Relaxed structures: TaVO5

In TaVO5, every O atom was replaced by S or Se. Each began in the structure of TaVO5, and the atoms and the lattice relaxed within its symmetry.

TaVS5 (Pm), relaxed in PBE (VASP):
{"group": "Pm", "cell": {"a": 4.789, "b": 4.273, "c": 9.246, "beta": 90.63}, "sites": [["S", "1a", 0.2845, 0, 0.8837], ["S", "1a", 0.2978, 0, 0.4409], ["S", "1a", 0.7857, 0, 0.1376], ["S", "1b", 0.2828, 0.5, 0.1626], ["S", "1b", 0.8002, 0.5, 0.7677], ["Ta", "1a", 0.7591, 0, 0.8851], ["V", "1a", 0.29, 0, 0.2224]]}
